Relaxed structures: Cu2Al3

In Cu2Al3, a fraction x of the Cu atoms was replaced by Rh. Every composition used one cell of 15 atoms with 6 of these sites, and the atoms and the lattice relaxed.

Cu2Al3 (P-3m1), relaxed in SOGGA11 (VASP):
{"group": "P-3m1", "cell": {"a": 4.205, "c": 5.129}, "sites": [["Al", "1a", 0, 0, 0], ["Al", "2d", "1/3", "2/3", 0.6483], ["Cu", "2d", "1/3", "2/3", 0.1614]]}

Cu4Rh2Al9 (R3), relaxed in PBEsol (VASP):
{"group": "R3", "cell": {"a": 7.178, "c": 14.954}, "sites": [["Al", "3a", 0, 0, 0.2128], ["Al", "3a", 0, 0, 0.5465], ["Al", "3a", 0, 0, 0.8803], ["Al", "9b", 0.0005, 0.6668, 0.3401], ["Al", "9b", 0.0072, 0.3344, 0.4506], ["Cu", "3a", 0, 0, 0.0479], ["Cu", "9b", 0.0017, 0.3296, 0.949], ["Rh", "3a", 0, 0, 0.3808], ["Rh", "3a", 0, 0, 0.7125]]}

Cu4Rh2Al9 (R3), relaxed in SOGGA11 (VASP):
{"group": "R3", "cell": {"a": 7.316, "c": 15.184}, "sites": [["Al", "3a", 0, 0, 0.2119], ["Al", "3a", 0, 0, 0.5433], ["Al", "3a", 0, 0, 0.8798], ["Al", "9b", 0.005, 0.6715, 0.011], ["Al", "9b", 0.0083, 0.3343, 0.1165], ["Cu", "3a", 0, 0, 0.7139], ["Cu", "9b", 0.0016, 0.3262, 0.6144], ["Rh", "3a", 0, 0, 0.0477], ["Rh", "3a", 0, 0, 0.3774]]}

CuRhAl3 (P3m1), relaxed in r2SCAN (VASP):
{"group": "P3m1", "cell": {"a": 4.156, "c": 5.023}, "sites": [["Al", "1a", 0, 0, 0.9679], ["Al", "1b", "1/3", "2/3", 0.6509], ["Al", "1c", "2/3", "1/3", 0.3628], ["Cu", "1b", "1/3", "2/3", 0.1569], ["Rh", "1c", "2/3", "1/3", 0.8614]]}

CuRhAl3 (P3m1), relaxed in PBEsol (VASP):
{"group": "P3m1", "cell": {"a": 4.149, "c": 5.02}, "sites": [["Al", "1a", 0, 0, 0.9697], ["Al", "1b", "1/3", "2/3", 0.6501], ["Al", "1c", "2/3", "1/3", 0.3629], ["Cu", "1b", "1/3", "2/3", 0.1554], ["Rh", "1c", "2/3", "1/3", 0.8619]]}

CuRhAl3 (P3m1), relaxed in SOGGA11 (VASP):
{"group": "P3m1", "cell": {"a": 4.213, "c": 5.081}, "sites": [["Al", "1a", 0, 0, 0.0467], ["Al", "1b", "1/3", "2/3", 0.6321], ["Al", "1c", "2/3", "1/3", 0.3463], ["Cu", "1c", "2/3", "1/3", 0.8395], ["Rh", "1b", "1/3", "2/3", 0.1354]]}

CuRh5Al9 (R3), relaxed in PBEsol (VASP):
{"group": "R3", "cell": {"a": 7.181, "c": 15.26}, "sites": [["Al", "3a", 0, 0, 0.2161], ["Al", "3a", 0, 0, 0.547], ["Al", "3a", 0, 0, 0.8828], ["Al", "9b", 0.0058, 0.6714, 0.9975], ["Al", "9b", 0.0074, 0.3335, 0.1192], ["Cu", "3a", 0, 0, 0.717], ["Rh", "3a", 0, 0, 0.0531], ["Rh", "3a", 0, 0, 0.3843], ["Rh", "9b", 0.0026, 0.3259, 0.6166]]}

CuRh5Al9 (R3), relaxed in SOGGA11 (VASP):
{"group": "R3", "cell": {"a": 7.248, "c": 15.388}, "sites": [["Al", "3a", 0, 0, 0.216], ["Al", "3a", 0, 0, 0.5458], ["Al", "3a", 0, 0, 0.8844], ["Al", "9b", 0.0094, 0.675, 0.9955], ["Al", "9b", 0.0132, 0.3334, 0.1201], ["Cu", "3a", 0, 0, 0.7186], ["Rh", "3a", 0, 0, 0.0545], ["Rh", "3a", 0, 0, 0.3843], ["Rh", "9b", 0.0029, 0.3232, 0.6165]]}

Rh2Al3 (P-3m1), relaxed in r2SCAN (VASP):
{"group": "P-3m1", "cell": {"a": 4.157, "c": 5.1}, "sites": [["Al", "1a", 0, 0, 0], ["Al", "2d", "1/3", "2/3", 0.6458], ["Rh", "2d", "1/3", "2/3", 0.1574]]}

Rh2Al3 (P-3m1), relaxed in PBEsol (VASP):
{"group": "P-3m1", "cell": {"a": 4.152, "c": 5.088}, "sites": [["Al", "1a", 0, 0, 0], ["Al", "2d", "1/3", "2/3", 0.6456], ["Rh", "2d", "1/3", "2/3", 0.1559]]}

Rh2Al3 (P-3m1), relaxed in SOGGA11 (VASP):
{"group": "P-3m1", "cell": {"a": 4.177, "c": 5.122}, "sites": [["Al", "1a", 0, 0, 0], ["Al", "2d", "1/3", "2/3", 0.6438], ["Rh", "2d", "1/3", "2/3", 0.1578]]}
